Computed properties of Ni2Pd4Co3In3 (P3m1)

Ni2Pd4Co3In3 was modelled from Ni2Ag4Cu3Sn3 (P3m1; itself made from Cu3Sn by substitution) by replacing Ag by Pd, then replacing Sn by In, then replacing Cu by Co.

Structure relaxed by r2SCAN in the program VASP. Relaxed separately: PBEsol (VASP).

Computing times, on virtual CPUs of a shared Intel Xeon server
Method | k-points | One run
r2SCAN (VASP) | 8×8×3 | 5.8 min on 16 CPUs
PBEsol (VASP) | 8×8×3 | 3.3 min on 6 CPUs
rSCAN (VASP) | 8×8×3 | 13 min on 8 CPUs
One run is the wall time to compute the 12-atom cell from scratch, at fixed geometry with those k-points, plus any analysis of its bands, orbitals and charges, which differs between methods.

A machine-learned potential finds that this structure, once disturbed, distorts and gains at least 33 meV per atom. r2SCAN tends to overstate a metal's moments. The density of states is a broadened average over interpolated bands, and can be 20% or more from the value at the Fermi level itself. The spins were started parallel, and another order may lie lower.

data_Ni2Pd4Co3In3
_symmetry_space_group_name_H-M 'P3m1'
_symmetry_Int_Tables_number 156
_cell_length_a 4.37
_cell_length_b 4.37
_cell_length_c 10.716
_cell_angle_alpha 90
_cell_angle_beta 90
_cell_angle_gamma 120
loop_
_atom_site_label
_atom_site_fract_x
_atom_site_fract_y
_atom_site_fract_z
Ni1 0.6667 0.3333 0.0719
Ni2 0.6667 0.3333 0.8454
Co1 0 0 0.5005
Co2 0.3333 0.6667 0.4192
Co3 0.3333 0.6667 0.9126
Pd1 0.3333 0.6667 0.1559
Pd2 0 0 0.2604
Pd3 0.6667 0.3333 0.5781
Pd4 0 0 0.7561
In1 0 0 0.0068
In2 0.6667 0.3333 0.324
In3 0.3333 0.6667 0.669

Property | Method and value
Formation energy (eV/atom) | r2SCAN gives −0.130, PBEsol gives −0.062
Spin moment per atom (μB) | r2SCAN gives 0.53, PBEsol gives 0.41
Volume per atom (Å³) | r2SCAN gives 14.77, PBEsol gives 14.17
Density of states within 0.4 eV of E_F (states/eV per atom) | r2SCAN gives 0.65, PBEsol gives 1.09

It has no band gap in r2SCAN, and the states at the Fermi level are mainly Co d, Ni d and Pd d.

At 0 K, the machine-learned potential PET-OMat-S finds almost no stiffness against one strain.